La2TiGeO7 (Cmc21)

The starting structure is that of La2Ti2O7 (Cmc2_1), with half of the Ti replaced by Ge in one ordered arrangement.

Method
VASP relaxed the cell in r2SCAN, with PBE PAW potentials (O, Ti_sv, Ge_d, La), a 520 eV cutoff, Gaussian smearing of 0.02 eV. A copy was also relaxed with PBEsol (VASP).

Computing times, on virtual CPUs of a shared Intel Xeon server
Method | k-points | One run
r2SCAN (VASP) | 5×4×5 | 3.6 min on 12 CPUs
PBEsol (VASP) | 5×4×5 | 5.6 min on 4 CPUs
One run is the wall time to compute the 22-atom cell from scratch, at fixed geometry with those k-points, plus any analysis of its bands, orbitals and charges, which differs between methods.

A machine-learned potential finds that this structure, once disturbed, distorts and gains at least 6 meV per atom.

Structure
{"space_group": "Cmc21 (No. 36)", "abc_angstrom": [3.911, 25.403, 5.494], "angles": [90, 90, 90], "sites": [["O", "4a", 0, 0.2157, 0.0735], ["O", "4a", 0, 0.1128, 0.9813], ["O", "4a", 0, 0.6523, 0.2575], ["O", "4a", 0, 0.4496, 0.2443], ["O", "4a", 0, 0.0071, 0.0241], ["O", "4a", 0, 0.0961, 0.4509], ["O", "4a", 0, 0.2029, 0.5496], ["Ti", "4a", 0, 0.0593, 0.7609], ["Ge", "4a", 0, 0.161, 0.2856], ["La", "4a", 0, 0.2957, 0.3185], ["La", "4a", 0, 0.5548, 0.2495]]}

Properties
Band gap (eV): r2SCAN gives 2.95, PBEsol gives 2.56
Formation energy (eV/atom): r2SCAN gives −3.239, PBEsol gives −3.049
Volume per atom (Å³): r2SCAN gives 12.40, PBEsol gives 12.24
Harmonic-mean electron mass (m_e): r2SCAN gives 2.955, PBEsol gives 2.833

In r2SCAN the gap is indirect; the valence edge is mainly O p; the conduction edge is mainly Ti d.

Stability
At 0 K, the machine-learned potential MACE-MPA-0 finds it unstable, with imaginary vibration in a supercell of 44 atoms (down to 101i cm⁻¹).